Relaxed structures: CaPd2PAs

Films of CaPd2PAs with (100) faces were cut to different thicknesses. Each has the bulk's composition, and bare surfaces. The in-plane lattice was held at the bulk's, and all atoms relaxed.

CaPd2PAs (I4mm), relaxed in PBEsol:
{"group": "I4mm", "cell": {"a": 4.188, "c": 9.903}, "sites": [["As", "2a", 0, 0, 0.6121], ["Ca", "2a", 0, 0, 0.0003], ["P", "2a", 0, 0, 0.3775], ["Pd", "4b", 0, 0.5, 0.258]]}

CaPd2PAs (I4mm), relaxed in r2SCAN+D3(BJ):
{"group": "I4mm", "cell": {"a": 4.178, "c": 9.966}, "sites": [["As", "2a", 0, 0, 0.61], ["Ca", "2a", 0, 0, 0.9999], ["P", "2a", 0, 0, 0.3797], ["Pd", "4b", 0, 0.5, 0.2583]]}

The (100) surface of CaPd2PAs (I4mm), 4.2 Å film, relaxed in r2SCAN:
10
Lattice="10.0108 0 0 0 4.2121 0 0 0 15.094" pbc="T T F"
As 1.078 2.106 6.151
Pd 2.282 0 6.506
P 8.716 2.106 6.626
Ca 5.234 2.106 6.714
Pd 7.778 0 6.969
Pd 2.773 2.106 8.125
Ca 0.229 0 8.38
P 3.711 0 8.468
Pd 7.288 2.106 8.588
As 6.083 0 8.943

The (100) surface of CaPd2PAs (I4mm), 4.2 Å film, relaxed in PBEsol:
10
Lattice="9.9032 0 0 0 4.188 0 0 0 15.094" pbc="T T F"
As 1.125 2.094 6.198
P 8.617 2.094 6.545
Pd 2.297 0 6.586
Ca 5.101 2.094 6.706
Pd 7.68 0 6.868
Pd 2.728 2.094 8.227
Ca 0.149 0 8.388
P 3.665 0 8.549
Pd 7.248 2.094 8.508
As 6.076 0 8.896

The (100) surface of CaPd2PAs (I4mm), 4.2 Å film, relaxed in r2SCAN+D3(BJ):
10
Lattice="9.966 0 0 0 4.1784 0 0 0 15.094" pbc="T T F"
As 1.078 2.089 6.143
Pd 2.292 0 6.514
P 8.679 2.089 6.598
Ca 5.198 2.089 6.707
Pd 7.729 0 6.943
Pd 2.746 2.089 8.151
Ca 0.215 0 8.387
P 3.696 0 8.496
Pd 7.275 2.089 8.58
As 6.061 0 8.951

The (100) surface of CaPd2PAs (I4mm), 6.3 Å film, relaxed in r2SCAN:
15
Lattice="10.0108 0 0 0 4.2121 0 0 0 17.188" pbc="T T F"
As 1.124 2.106 6.199
P 8.836 2.106 6.412
Pd 2.303 0 6.725
Pd 7.823 0 6.675
Ca 4.987 2.106 6.726
Ca 0.031 0 8.594
P 3.707 0 8.594
As 6.172 0 8.594
Pd 2.568 2.106 8.594
Pd 7.636 2.106 8.594
Pd 2.303 0 10.463
Pd 7.823 0 10.513
Ca 4.987 2.106 10.462
P 8.836 2.106 10.776
As 1.124 2.106 10.989

The (100) surface of CaPd2PAs (I4mm), 6.3 Å film, relaxed in PBEsol:
15
Lattice="9.9032 0 0 0 4.188 0 0 0 17.188" pbc="T T F"
As 1.137 2.094 6.206
P 8.723 2.094 6.418
Pd 2.295 0 6.724
Pd 7.726 0 6.683
Ca 4.931 2.094 6.72
Ca 0.034 0 8.594
P 3.662 0 8.594
As 6.114 0 8.594
Pd 2.518 2.094 8.594
Pd 7.551 2.094 8.594
Pd 2.295 0 10.464
Pd 7.726 0 10.505
Ca 4.931 2.094 10.468
P 8.723 2.094 10.77
As 1.137 2.094 10.982

The (100) surface of CaPd2PAs (I4mm), 6.3 Å film, relaxed in r2SCAN+D3(BJ):
15
Lattice="9.966 0 0 0 4.1784 0 0 0 17.188" pbc="T T F"
As 1.122 2.089 6.19
P 8.794 2.089 6.407
Pd 2.308 0 6.721
Pd 7.77 0 6.671
Ca 4.966 2.089 6.714
Ca 0.032 0 8.594
P 3.7 0 8.594
As 6.136 0 8.594
Pd 2.541 2.089 8.594
Pd 7.617 2.089 8.594
Pd 2.308 0 10.467
Pd 7.77 0 10.517
Ca 4.966 2.089 10.474
P 8.794 2.089 10.781
As 1.122 2.089 10.998

The (100) surface of CaPd2PAs (I4mm), 8.4 Å film, relaxed in r2SCAN:
20
Lattice="10.0108 0 0 0 4.2121 0 0 0 19.2821" pbc="T T F"
As 1.175 2.106 6.235
P 8.893 2.106 6.431
Pd 7.868 0 6.648
Ca 4.885 2.106 6.723
Pd 2.336 0 6.752
As 6.108 0 8.477
Pd 7.646 2.106 8.533
Ca 0.024 0 8.641
P 3.73 0 8.612
Pd 2.506 2.106 8.617
Ca 5.03 2.106 10.641
Pd 2.641 0 10.749
Pd 7.511 0 10.665
P 8.735 2.106 10.67
As 1.102 2.106 10.805
Pd 7.342 2.106 12.53
Ca 9.891 0 12.559
Pd 2.862 2.106 12.634
P 3.888 0 12.851
As 6.18 0 13.047

The (100) surface of CaPd2PAs (I4mm), 8.4 Å film, relaxed in PBEsol:
20
Lattice="9.9032 0 0 0 4.188 0 0 0 19.2821" pbc="T T F"
As 1.158 2.094 6.241
P 8.758 2.094 6.456
Pd 2.31 0 6.734
Pd 7.747 0 6.683
Ca 4.89 2.094 6.727
As 6.065 0 8.52
Ca 0.023 0 8.644
P 3.69 0 8.585
Pd 2.483 2.094 8.588
Pd 7.561 2.094 8.578
Ca 4.975 2.094 10.638
Pd 2.61 0 10.704
Pd 7.435 0 10.694
P 8.641 2.094 10.697
As 1.114 2.094 10.762
Pd 7.262 2.094 12.548
Ca 9.841 0 12.555
Pd 2.795 2.094 12.599
P 3.806 0 12.826
As 6.11 0 13.041

The (100) surface of CaPd2PAs (I4mm), 8.4 Å film, relaxed in r2SCAN+D3(BJ):
20
Lattice="9.966 0 0 0 4.1784 0 0 0 19.2821" pbc="T T F"
As 1.153 2.089 6.232
P 8.835 2.089 6.438
Pd 2.332 0 6.737
Pd 7.794 0 6.663
Ca 4.902 2.089 6.714
As 6.082 0 8.507
Ca 0.024 0 8.636
P 3.728 0 8.592
Pd 2.495 2.089 8.603
Pd 7.624 2.089 8.567
Ca 5.007 2.089 10.646
Pd 2.641 0 10.715
Pd 7.478 0 10.679
P 8.711 2.089 10.69
As 1.099 2.089 10.775
Pd 7.315 2.089 12.545
Ca 9.885 0 12.568
Pd 2.811 2.089 12.619
P 3.852 0 12.844
As 6.136 0 13.05
